Crystal record: Mg2Cu4S3Se3 (P3m1)

Mg2Cu4S3Se3 was derived from Mg2Zn4S3Se3 (P3m1; itself made from ZnS by substitution) by replacing Zn by Cu.

We optimised the atoms and lattice with plane-wave r2SCAN in VASP, keeping the symmetry. For comparison we relaxed it with PBEsol (GPAW) and the machine-learned potential PET-MAD-S 1.6.

Computing times, on virtual CPUs of a shared Intel Xeon server
Method | k-points | One run
r2SCAN (VASP) | 9×9×2 | not given
PBEsol (GPAW) | 9×9×2 | 2.6 min on 4 CPUs
PET-MAD-S 1.6 | n/a | under 1 s on 1 CPU
One run is the wall time to compute the 12-atom cell from scratch, at fixed geometry with those k-points, plus any analysis of its bands, orbitals and charges, which differs between methods.

The formation energy's elemental references include the S8 molecule. The density of states is a broadened average over interpolated bands, and can be 20% or more from the value at the Fermi level itself.

The crystal is trigonal (P3m1). Its primitive cell in POSCAR format:
Mg2Cu4S3Se3
1.0
1.9277 3.3389 0
-3.8555 0 0
0 0 19.0295
Mg S Cu Se
2 3 4 3
Direct
0.6667 0.3333 0.8278
0 0 0.0196
0.3333 0.6667 0.4594
0 0 0.6104
0 0 0.148
0.3333 0.6667 0.3436
0.3333 0.6667 0.6436
0.6667 0.3333 0.1738
0 0 0.4922
0.6667 0.3333 0.9612
0.3333 0.6667 0.7695
0.6667 0.3333 0.3011

Method | Formation energy (eV/atom) | Volume per atom (Å³) | Bulk modulus (GPa) | Density of states within 0.4 eV of E_F (states/eV per atom)
r2SCAN | −0.581 | 20.41 | n/a | 0.66
PBEsol | −0.453 | 20.12 | n/a | 0.67
PET-MAD-S 1.6 | −0.595 | 20.38 | 67 | n/a

It has no band gap in r2SCAN, and the states at the Fermi level are mainly Cu d and S p. Local-orbital BLYP in the program SIESTA disagrees on the volume per atom, giving 22.68 Å³.

At 0 K, PET-MAD-S 1.6 finds no imaginary vibration in a supercell of 48 atoms.